Relaxed structures: Pd

Films of Pd with (111) faces were cut to different thicknesses. Each has the bulk's composition, and bare surfaces. The in-plane lattice was held at the bulk's, and all atoms relaxed.

The (111) surface of Pd (Fm-3m), 4.5 Å film, relaxed in PBEsol (VASP):
2
Lattice="2.7388 0 0 -1.3694 2.3719 0 0 0 15.2405" pbc="T T F"
Pd 1.369 0.791 6.496
Pd 0 1.581 8.744

The (111) surface of Pd (Fm-3m), 6.7 Å film, relaxed in PBEsol (VASP):
3
Lattice="2.7388 0 0 -1.3694 2.3719 0 0 0 17.481" pbc="T T F"
Pd 1.369 0.791 6.503
Pd 0 1.581 8.741
Pd 0 0 10.978

The (111) surface of Pd (Fm-3m), 9.0 Å film, relaxed in PBEsol (VASP):
4
Lattice="2.7388 0 0 -1.3694 2.3719 0 0 0 19.7216" pbc="T T F"
Pd 1.369 0.791 6.506
Pd 0 1.581 8.75
Pd 0 0 10.972
Pd 1.369 0.791 13.216

The (111) surface of Pd (Fm-3m), 11.2 Å film, relaxed in PBEsol (VASP):
5
Lattice="2.7388 0 0 -1.3694 2.3719 0 0 0 21.9621" pbc="T T F"
Pd 1.369 0.791 6.515
Pd 0 1.581 8.756
Pd 0 0 10.981
Pd 1.369 0.791 13.206
Pd 0 1.581 15.447
